Relaxed structures: Li2AgIn

In Li2AgIn, every In atom was replaced by Sn or Pb. Each began in the structure of Li2AgIn, and the atoms and the lattice relaxed within its symmetry.

Li2AgIn (F-43m), relaxed in PBE (Quantum ESPRESSO):
{"group": "F-43m", "cell": {"a": 6.572}, "sites": [["Ag", "4d", 0.25, 0.25, 0.75], ["In", "4a", 0, 0, 0], ["Li", "4b", 0, 0, 0.5], ["Li", "4c", 0.25, 0.25, 0.25]]}

Li2AgIn (F-43m), relaxed in RPBE+SOC (VASP):
{"group": "F-43m", "cell": {"a": 6.692}, "sites": [["Ag", "4d", 0.25, 0.25, 0.75], ["In", "4a", 0, 0, 0], ["Li", "4b", 0, 0, 0.5], ["Li", "4c", 0.25, 0.25, 0.25]]}

Li2AgIn (F-43m), relaxed in SCAN (VASP):
{"group": "F-43m", "cell": {"a": 6.488}, "sites": [["Ag", "4d", 0.25, 0.25, 0.75], ["In", "4a", 0, 0, 0], ["Li", "4b", 0, 0, 0.5], ["Li", "4c", 0.25, 0.25, 0.25]]}

Li2AgPb (F-43m), relaxed in PBE (Quantum ESPRESSO):
{"group": "F-43m", "cell": {"a": 6.739}, "sites": [["Ag", "4d", 0.25, 0.25, 0.75], ["Li", "4b", 0, 0, 0.5], ["Li", "4c", 0.25, 0.25, 0.25], ["Pb", "4a", 0, 0, 0]]}

Li2AgPb (F-43m), relaxed in RPBE+SOC (VASP):
{"group": "F-43m", "cell": {"a": 6.846}, "sites": [["Ag", "4d", 0.25, 0.25, 0.75], ["Li", "4b", 0, 0, 0.5], ["Li", "4c", 0.25, 0.25, 0.25], ["Pb", "4a", 0, 0, 0]]}

Li2AgPb (F-43m), relaxed in SCAN (VASP):
{"group": "F-43m", "cell": {"a": 6.638}, "sites": [["Ag", "4d", 0.25, 0.25, 0.75], ["Li", "4b", 0, 0, 0.5], ["Li", "4c", 0.25, 0.25, 0.25], ["Pb", "4a", 0, 0, 0]]}
